Relaxed structures: CrBO3

In CrBO3, the spins of the Cr atoms were started parallel, alternating in sign from one plane of Cr to the next, or absent. The atoms, the lattice and the sizes of the moments relaxed in each state.

CrBO3 (R-3c), spins ferromagnetic, relaxed in PBEsol (Quantum ESPRESSO):
{"group": "R-3c", "cell": {"a": 4.571, "c": 14.181}, "sites": [["B", "6a", 0, 0, 0.25], ["Cr", "6b", 0, 0, 0], ["O", "18e", 0, 0.3022, 0.25]]}

CrBO3 (R-3c), spins alternating (0001) planes, relaxed in PBEsol (Quantum ESPRESSO):
{"group": "R-3c", "cell": {"a": 4.569, "c": 14.15}, "sites": [["B", "6a", 0, 0, 0.25], ["Cr", "6b", 0, 0, 0], ["O", "18e", 0, 0.3025, 0.25]]}

CrBO3 (R-3c), no spin, relaxed in PBEsol (Quantum ESPRESSO):
{"group": "R-3c", "cell": {"a": 4.517, "c": 13.983}, "sites": [["B", "6a", 0, 0, 0.25], ["Cr", "6b", 0, 0, 0], ["O", "18e", 0, 0.3068, 0.25]]}
